In3Al4PAs6 (Cm)

This crystal was built from Ga3Al4PAs6 (Cm; itself made from AlAs by substitution) by replacing Ga by In.

Method
We optimised the atoms and lattice with plane-wave PBE in VASP, keeping the symmetry. We then ran the hybrid HSE06@PBE (GPAW) on the result. For comparison we relaxed it with the machine-learned potential MACE-MPA-0.

Computing times, on virtual CPUs of a shared server
Method | k-points | One run
PBE (VASP) | 7×7×2 | not given
r2SCAN (VASP) | 7×7×2 | not given
HSE06@PBE (GPAW) | 4×4×1 | 3.7 min on 4 CPUs
MACE-MPA-0 | n/a | under 1 s on 1 CPU
One run is the wall time to compute the 14-atom cell from scratch, at fixed geometry with those k-points, plus any analysis of its bands, orbitals and charges, which differs between methods.

The formation energy's elemental references include orthorhombic P.

Structure
data_In3Al4PAs6
_symmetry_space_group_name_H-M 'Cm'
_symmetry_Int_Tables_number 8
_cell_length_a 13.787
_cell_length_b 4.163
_cell_length_c 12.505
_cell_angle_alpha 90
_cell_angle_beta 95.8
_cell_angle_gamma 90
loop_
_atom_site_label
_atom_site_fract_x
_atom_site_fract_y
_atom_site_fract_z
Al1 0.569 0 0.2967
Al2 0.1428 0 0.5685
Al3 0.7205 0 0.8487
Al4 0.8547 0 0.4294
P1 0.8886 0 0.8221
In1 0.0021 0 0.9986
In2 0.2821 0 0.1435
In3 0.4286 0 0.7139
As1 0.4709 0 0.12
As2 0.0311 0 0.3976
As3 0.6159 0 0.6736
As4 0.185 0 0.9481
As5 0.7425 0 0.2618
As6 0.3162 0 0.5273

Properties
Property | PBE | HSE06@PBE | MACE-MPA-0
Band gap (eV) | 0.75 | 1.42 | n/a
Formation energy (eV/atom) | −0.377 | n/a | −0.376
Volume per atom (Å³) | 25.50 | n/a | 25.38
Bulk modulus (GPa) | n/a | n/a | 69

In PBE the gap is direct; the valence edge is mainly As p. The tight-binding model GFN1-xTB has no result, as it failed a test of convergence.

Stability
At 0 K, MACE-MPA-0 finds no imaginary vibration in a supercell of 56 atoms.